Relaxed structures: AlGa3N2Sb2

Hydrostatic pressure was applied to AlGa3N2Sb2. The atoms and the lattice relaxed at each pressure.

AlGa3N2Sb2 (Cm), at 1.5 GPa, relaxed in PBEsol (VASP):
{"group": "Cm", "cell": {"a": 11.827, "b": 3.073, "c": 8.782, "beta": 119.81}, "sites": [["Al", "2a", 0.2724, 0.5, 0.2743], ["Ga", "2a", 0.0369, 0.5, 0.9176], ["Ga", "2a", 0.0752, 0, 0.2548], ["Ga", "2a", 0.2983, 0, 0.9686], ["N", "2a", 0.2256, 0.5, 0.0307], ["N", "2a", 0.4886, 0, 0.1013], ["Sb", "2a", 0.0262, 0, 0.5188], ["Sb", "2a", 0.3268, 0.5, 0.6838]]}

AlGa3N2Sb2 (Cm), at 3 GPa, relaxed in PBEsol (VASP):
{"group": "Cm", "cell": {"a": 11.859, "b": 3.059, "c": 8.621, "beta": 120.59}, "sites": [["Al", "2a", 0.2739, 0.5, 0.2794], ["Ga", "2a", 0.0361, 0.5, 0.9138], ["Ga", "2a", 0.0766, 0, 0.2568], ["Ga", "2a", 0.2965, 0, 0.9657], ["N", "2a", 0.2252, 0.5, 0.0299], ["N", "2a", 0.4876, 0, 0.1], ["Sb", "2a", 0.0306, 0, 0.5274], ["Sb", "2a", 0.3237, 0.5, 0.6769]]}

AlGa3N2Sb2 (Cm), at 4.5 GPa, relaxed in PBEsol (VASP):
{"group": "Cm", "cell": {"a": 11.865, "b": 3.047, "c": 8.517, "beta": 121.07}, "sites": [["Al", "2a", 0.2747, 0.5, 0.2825], ["Ga", "2a", 0.0357, 0.5, 0.9114], ["Ga", "2a", 0.0776, 0, 0.2581], ["Ga", "2a", 0.2952, 0, 0.9636], ["N", "2a", 0.225, 0.5, 0.0296], ["N", "2a", 0.4869, 0, 0.0992], ["Sb", "2a", 0.0331, 0, 0.5327], ["Sb", "2a", 0.3218, 0.5, 0.673]]}
